Crystal record: W14TaMo (I-42m)

W14TaMo was modelled from W7Mo (P-4m2; itself made from W by substitution) by replacing 50% of the Mo by Ta in an ordered pattern.

PBEsol: plane-wave DFT (GPAW), gave the structure
PET-OMAD-S: machine-learned potential, relaxed for itself
r2SCAN+rVV10: meta-GGA DFT (VASP), at the PBEsol geometry

Computing times, on virtual CPUs of a shared server
Method | k-points | One run
PBEsol (GPAW) | 7×7×7 | 4.2 min on 8 CPUs
r2SCAN+rVV10 (VASP) | 7×7×7 | not given
PET-OMAD-S | n/a | under 1 s on 1 CPU
One run is the wall time to compute the 16-atom cell from scratch, at fixed geometry with those k-points, plus any analysis of its bands, orbitals and charges, which differs between methods.

The density of states is a broadened average over interpolated bands, and can be 20% or more from the value at the Fermi level itself.

Property | PBEsol | PET-OMAD-S | r2SCAN+rVV10
Formation energy (eV/atom) | 0.072 | 0.090 | n/a
Volume per atom (Å³) | 16.02 | 16.03 | n/a
Bulk modulus (GPa) | n/a | 294 | n/a
Density of states within 0.4 eV of E_F (states/eV per atom) | 0.44 | n/a | 0.39

It has no band gap in PBEsol, and the states at the Fermi level are mainly W d. The tight-binding model GFN1-xTB disagrees on the volume per atom, giving 17.45 Å³.

At 0 K, PET-OMAD-S finds no imaginary vibration at the zone centre. In PBEsol it is unstable against its elements.

data_W14TaMo
_symmetry_space_group_name_H-M 'I-42m'
_symmetry_Int_Tables_number 121
_cell_length_a 7.134
_cell_length_b 7.134
_cell_length_c 10.074
_cell_angle_alpha 90
_cell_angle_beta 90
_cell_angle_gamma 90
loop_
_atom_site_label
_atom_site_fract_x
_atom_site_fract_y
_atom_site_fract_z
Ta1 0 0 0
Mo1 0 0 0.5
W1 0.1245 0.3747 0.1246
W2 0 0 0.2538
W3 0.2484 0.2484 0.3741